Crystal record: Ca6NAsBi2 (Fm-3m)

Ca6NAsBi2 was modelled from Mg6NAsBi2 (Fm-3m) by replacing Mg by Ca.

The geometry is from r2SCAN (VASP, 520 eV cutoff) under symmetry constraints. Values from PBEsol (VASP) follow a separate relaxation.

Computing times, on virtual CPUs of a shared Intel Xeon server
Method | k-points | One run
r2SCAN (VASP) | 6×6×6 | not given
PBEsol (VASP) | 6×6×6 | not given
TASK (GPAW) | 6×6×6 | 11 min on 8 CPUs
ωB97X (VASP) | 3×3×3 | not given
HSE06 (VASP) | 3×3×3 | not given
One run is the wall time to compute the 10-atom cell from scratch, at fixed geometry with those k-points, plus any analysis of its bands, orbitals and charges, which differs between methods.

A machine-learned potential finds that this structure, once disturbed, distorts and gains at least 6 meV per atom. Spin-orbit coupling is left out of the properties listed below, though the crystal holds Bi.

Property | Method and value
Band gap (eV) | r2SCAN gives 0.90, PBEsol gives 0.38
Formation energy (eV/atom) | r2SCAN gives −1.169, PBEsol gives −1.033
Volume per atom (Å³) | r2SCAN gives 27.90, PBEsol gives 27.10

In r2SCAN the gap is direct; the valence edge is mainly Bi p and N p; the conduction edge is mainly Bi s and Ca s. ωB97X typically makes a semiconductor's gap 4.2 eV too wide. The hybrid ωB97X in the program VASP disagrees on the band gap, giving 4.23 eV. TASK in the program GPAW disagrees on the band gap, giving 1.70 eV.

At 0 K, the machine-learned potential MACE-MPA-0 finds it unstable, with imaginary vibration at the zone centre (down to 46i cm⁻¹).

The crystal is cubic (Fm-3m). Its primitive cell in JSON:
{"lattice_angstrom": [[0.0, 5.186, 5.186], [5.186, 0.0, 5.186], [5.186, 5.186, 0.0]], "species": ["N", "Ca", "Ca", "Ca", "Ca", "Ca", "Ca", "As", "Bi", "Bi"], "fractional": [[0.5, 0.5, 0.5], [0.7333, 0.2667, 0.2667], [0.2667, 0.7333, 0.7333], [0.2667, 0.7333, 0.2667], [0.7333, 0.2667, 0.7333], [0.2667, 0.2667, 0.7333], [0.7333, 0.7333, 0.2667], [0.0, 0.0, 0.0], [0.25, 0.25, 0.25], [0.75, 0.75, 0.75]]}